Relaxed structures: MnNiS4

The amount of N in MnNiS4 was varied, by putting it in place of one S atom (next to 2 Mn and 1 Ni) in cells of 24 and 12 atoms. In each cell the atoms and the lattice relaxed.

MnNiS4 (Imma), spin-polarized, not the ground state, relaxed in PBEsol (our DFT code):
{"group": "Imma", "cell": {"a": 6.47, "b": 6.747, "c": 9.247}, "sites": [["Mn", "4d", 0.25, 0.25, 0.75], ["Ni", "4a", 0, 0, 0], ["S", "8h", 0, 0.0103, 0.7561], ["S", "8i", 0.2297, 0.25, 0.9951]]}

MnNiS4 (Imma), spin-polarized, not the ground state, relaxed in r2SCAN+rVV10 (our DFT code):
{"group": "Imma", "cell": {"a": 6.649, "b": 6.714, "c": 9.391}, "sites": [["Mn", "4d", 0.25, 0.25, 0.75], ["Ni", "4a", 0, 0, 0], ["S", "8h", 0, 0.0086, 0.7577], ["S", "8i", 0.2284, 0.25, 0.9962]]}

MnNiS4 (Imma), spin-polarized, not the ground state, relaxed in HSE06 (our DFT code):
{"group": "Imma", "cell": {"a": 6.716, "b": 6.784, "c": 9.505}, "sites": [["Mn", "4b", 0, 0, 0.5], ["Ni", "4d", 0.25, 0.25, 0.75], ["S", "8h", 0, 0.028, 0.7452], ["S", "8i", 0.2397, 0.25, 0.5116]]}

MnNiS4 (Imma), spin-polarized, not the ground state, relaxed in HISS (our DFT code):
{"group": "Imma", "cell": {"a": 6.682, "b": 6.798, "c": 9.49}, "sites": [["Mn", "4b", 0, 0, 0.5], ["Ni", "4d", 0.25, 0.25, 0.75], ["S", "8h", 0, 0.0289, 0.7457], ["S", "8i", 0.2407, 0.25, 0.5123]]}

MnNiS4 (Imma), spin-polarized, not the ground state, relaxed in LDA (SIESTA):
{"group": "Imma", "cell": {"a": 6.279, "b": 6.6, "c": 9.047}, "sites": [["Mn", "4d", 0.25, 0.25, 0.75], ["Ni", "4a", 0, 0, 0], ["S", "8h", 0, 0.0029, 0.7521], ["S", "8i", 0.2402, 0.25, 0.9984]]}

N substituting for S (next to 2 Mn and 1 Ni) in MnNiS4 (Imma), 6.25% N, spin-polarized, not the ground state, relaxed in r2SCAN (our DFT code):
24
Lattice="-6.586 0 0 0 -6.7373 0.0617 0 -0.0832 9.3992" pbc="T T T"
S -5.05 -1.635 0.034
S -1.536 -1.635 0.034
Ni 0 -6.701 0.094
S -5.094 -5.003 0.065
S -1.492 -5.003 0.065
Ni 0 -3.287 0.081
N 0 -2.835 1.97
Mn -5.047 -1.832 2.34
Mn -1.539 -1.832 2.34
S 0 -0.066 2.313
S -3.293 -3.396 2.456
S -3.293 -0.21 2.45
Ni -3.293 -3.454 4.731
S -4.816 -1.786 4.652
S -1.77 -1.786 4.652
Ni -3.293 -0.1 4.697
S -4.801 -5.143 4.806
S -1.785 -5.143 4.806
S -3.293 -3.494 7.014
S -3.293 -6.754 7.053
Mn -4.933 -5.125 7.13
Mn -1.653 -5.125 7.13
S 0 -6.746 7.221
S 0 -3.503 7.2

N substituting for S (next to 2 Mn and 1 Ni) in MnNiS4 (Imma), 6.25% N, spin-polarized, not the ground state, relaxed in PBEsol (our DFT code):
24
Lattice="-6.3203 0 0 0 -6.7444 0.1172 0 -0.1624 9.2097" pbc="T T T"
S -4.798 -1.622 0.044
S -1.522 -1.622 0.044
S -4.865 -4.998 0.103
S -1.456 -4.998 0.103
Ni 0 -3.283 0.088
Ni 0 -6.712 0.151
N 0 -2.821 1.957
Mn -4.848 -1.876 2.314
Mn -1.472 -1.876 2.314
S 0 -0.081 2.287
S -3.16 -3.396 2.415
S -3.16 -0.209 2.377
S -4.65 -1.825 4.56
S -1.67 -1.825 4.56
Ni -3.16 -0.138 4.61
Ni -3.16 -3.499 4.673
S -4.641 -5.192 4.766
S -1.679 -5.192 4.766
S -3.16 -3.564 6.931
S -3.16 -6.844 6.991
Mn -4.73 -5.208 7.041
Mn -1.59 -5.208 7.041
S 0 -3.569 7.049
S 0 -6.838 7.108

N substituting for S (next to 2 Mn and 1 Ni) in MnNiS4 (Imma), 6.25% N, spin-polarized, not the ground state, relaxed in r2SCAN+rVV10 (our DFT code):
24
Lattice="-6.5323 0 0 0 -6.6979 0.0612 0 -0.0826 9.3272" pbc="T T T"
S -4.991 -1.629 0.023
S -1.542 -1.629 0.023
Ni 0 -6.666 0.093
S -5.035 -4.978 0.075
S -1.497 -4.978 0.075
Ni 0 -3.273 0.079
N 0 -2.833 1.964
Mn -5.005 -1.82 2.324
Mn -1.527 -1.82 2.324
S 0 -0.051 2.308
S -3.266 -3.386 2.428
S -3.266 -0.19 2.416
S -4.793 -1.772 4.63
S -1.739 -1.772 4.63
Ni -3.266 -3.431 4.698
Ni -3.266 -0.095 4.66
S -4.78 -5.109 4.756
S -1.752 -5.109 4.756
S -3.266 -6.729 7.011
S -3.266 -3.461 6.975
Mn -4.893 -5.097 7.076
Mn -1.639 -5.097 7.076
S 0 -3.47 7.128
S 0 -6.723 7.15

N substituting for S (next to 2 Mn and 1 Ni) in MnNiS4 (Imma), 6.25% N, spin-polarized, not the ground state, relaxed in HSE06 (our DFT code):
24
Lattice="-6.6787 0 0 0 -6.6966 0.0563 0 -0.0747 9.4399" pbc="T T T"
S -5.153 -1.623 0.031
S -1.525 -1.623 0.031
Ni 0 -6.655 0.083
S -5.191 -4.971 0.058
S -1.487 -4.971 0.058
Ni 0 -3.266 0.074
N 0 -2.825 1.965
Mn -5.105 -1.805 2.349
Mn -1.574 -1.805 2.349
S 0 -0.06 2.293
S -3.339 -3.384 2.487
S -3.339 -0.214 2.492
Ni -3.339 -3.433 4.748
S -4.857 -1.775 4.682
S -1.822 -1.775 4.682
Ni -3.339 -0.101 4.727
S -4.839 -5.112 4.818
S -1.839 -5.112 4.818
S -3.339 -3.465 7.017
S -3.339 -6.711 7.061
Mn -5.004 -5.086 7.154
Mn -1.675 -5.086 7.154
S 0 -3.478 7.242
S 0 -6.697 7.265

N substituting for S (next to 2 Mn and 1 Ni) in MnNiS4 (Imma), 6.25% N, spin-polarized, not the ground state, relaxed in HISS (our DFT code):
24
Lattice="-6.6474 0 0 0 -6.7376 0.049 0 -0.0647 9.4765" pbc="T T T"
Ni 0 -3.312 0.029
Ni 0 -6.704 0.074
S -5.143 -1.647 0.055
S -1.504 -1.647 0.055
N 0 -2.856 2.089
S 0 -0.042 2.281
Mn -5.08 -1.778 2.378
Mn -1.567 -1.778 2.378
S -3.324 -3.392 2.52
S -3.324 -0.152 2.506
S -4.834 -1.788 4.707
S -1.813 -1.788 4.707
Ni -3.324 -0.1 4.746
S -4.811 -5.15 4.838
S -1.837 -5.15 4.838
Ni -3.324 -3.457 4.774
S -3.324 -3.481 7.042
S -3.324 -6.743 7.07
S 0 -3.499 7.092
Mn -4.987 -5.104 7.167
Mn -1.66 -5.104 7.167
S 0 -6.726 7.301
S -5.16 -5.083 9.506
S -1.488 -5.083 9.506

N substituting for S (next to 2 Mn and 1 Ni) in MnNiS4 (Imma), 6.25% N, spin-polarized, not the ground state, relaxed in LDA (SIESTA):
24
Lattice="-6.1449 0 0 0 -6.6137 0.1245 0 -0.1723 9.06" pbc="T T T"
Ni 0 -6.59 0.135
S -4.669 -4.912 0.125
S -1.476 -4.912 0.125
Ni 0 -3.235 0.1
N 0 -2.802 1.963
Mn -4.72 -1.833 2.286
Mn -1.425 -1.833 2.286
S -3.072 -0.135 2.323
S 0 -6.63 2.375
S -3.072 -3.347 2.362
S -4.577 -1.79 4.508
S -1.568 -1.79 4.508
Ni -3.072 -0.127 4.545
Ni -3.072 -3.432 4.61
S -4.575 -5.084 4.677
S -1.57 -5.084 4.677
S -3.072 -3.474 6.848
S -3.072 -0.173 6.786
S 0 -0.165 6.828
Mn -4.593 -5.138 6.934
Mn -1.552 -5.138 6.934
S 0 -3.486 6.928
S -4.606 -1.766 9.083
S -1.539 -1.766 9.083

N substituting for S (next to 2 Mn and 1 Ni) in MnNiS4 (Imma), 12.5% N, spin-polarized, not the ground state, relaxed in r2SCAN (our DFT code):
12
Lattice="6.462 0 0 3.231 3.4349 -4.7252 -3.231 3.2801 4.6091" pbc="T T T"
Ni 3.231 3.426 -4.692
S 3.231 3.361 -2.412
S 6.462 3.214 -2.26
S 1.53 5.036 -0.053
S 4.932 5.036 -0.053
S 1.504 1.668 -0.029
S 4.958 1.668 -0.029
Ni 0 3.375 -0.012
N 0 3.843 1.894
Mn -1.509 4.864 2.259
Mn 1.509 4.864 2.259
S 3.231 3.293 2.374

N substituting for S (next to 2 Mn and 1 Ni) in MnNiS4 (Imma), 12.5% N, spin-polarized, not the ground state, relaxed in PBEsol (our DFT code):
12
Lattice="6.21 0 0 3.105 3.501 -4.6826 -3.105 3.2223 4.4797" pbc="T T T"
Ni 3.105 3.483 -4.638
S 3.105 3.395 -2.388
S 6.21 3.267 -2.296
S 1.471 1.674 -0.066
S 4.739 1.674 -0.066
Ni 0 3.382 -0.065
S 1.514 5.045 -0.108
S 4.696 5.045 -0.108
N 0 3.84 1.813
Mn -1.447 4.81 2.167
Mn 1.447 4.81 2.167
S 3.105 3.276 2.268

N substituting for S (next to 2 Mn and 1 Ni) in MnNiS4 (Imma), 12.5% N, spin-polarized, not the ground state, relaxed in r2SCAN+rVV10 (our DFT code):
12
Lattice="6.4134 0 0 3.2067 3.4077 -4.6892 -3.2067 3.264 4.5811" pbc="T T T"
Ni 3.207 3.398 -4.654
S 3.207 3.352 -2.381
S 6.413 3.208 -2.255
S 1.536 5.004 -0.057
S 4.877 5.004 -0.057
S 1.509 1.656 -0.017
S 4.905 1.656 -0.017
Ni 0 3.353 -0.01
N 0 3.805 1.893
Mn -1.497 4.835 2.25
Mn 1.497 4.835 2.25
S 3.207 3.262 2.352

N substituting for S (next to 2 Mn and 1 Ni) in MnNiS4 (Imma), 12.5% N, spin-polarized, not the ground state, relaxed in HSE06 (our DFT code):
12
Lattice="6.5511 0 0 3.2755 3.407 -4.7523 -3.2755 3.273 4.6497" pbc="T T T"
Ni 3.276 3.399 -4.724
S 3.276 3.341 -2.456
S 6.551 3.185 -2.243
S 1.502 1.658 -0.025
S 5.049 1.658 -0.025
Ni 0 3.355 -0.004
S 1.519 5.009 -0.041
S 5.032 5.009 -0.041
N 0 3.815 1.904
Mn -1.541 4.859 2.283
Mn 1.541 4.859 2.283
S 3.276 3.272 2.42

N substituting for S (next to 2 Mn and 1 Ni) in MnNiS4 (Imma), 12.5% N, spin-polarized, not the ground state, relaxed in HISS (our DFT code):
12
Lattice="6.5265 0 0 3.2633 3.3956 -4.7567 -3.2633 3.3199 4.696" pbc="T T T"
Ni 3.263 3.387 -4.735
S 3.263 3.338 -2.476
S 6.527 3.19 -2.245
S 1.504 1.655 -0.03
S 5.023 1.655 -0.03
Ni 0 3.372 0.026
S 1.519 5.051 0.005
S 5.008 5.051 0.005
N 0 3.834 1.968
Mn -1.54 4.908 2.327
Mn 1.54 4.908 2.327
S 3.263 3.3 2.465

N substituting for S (next to 2 Mn and 1 Ni) in MnNiS4 (Imma), 12.5% N, spin-polarized, not the ground state, relaxed in LDA (SIESTA) (doubtful):
12
Lattice="5.9519 0 0 2.9759 3.4179 -4.6589 -2.9759 3.1711 4.4769" pbc="T T T"
Ni 2.976 3.387 -4.607
S 5.952 3.186 -2.328
S 2.976 3.442 -2.342
Ni 5.952 3.217 -0.102
S 1.496 4.908 -0.073
S 4.456 4.908 -0.073
S 1.519 1.58 -0.049
S 4.433 1.58 -0.049
N 0 3.68 1.696
Mn -1.25 4.81 2.229
Mn 1.25 4.81 2.229
S 2.976 3.321 2.286
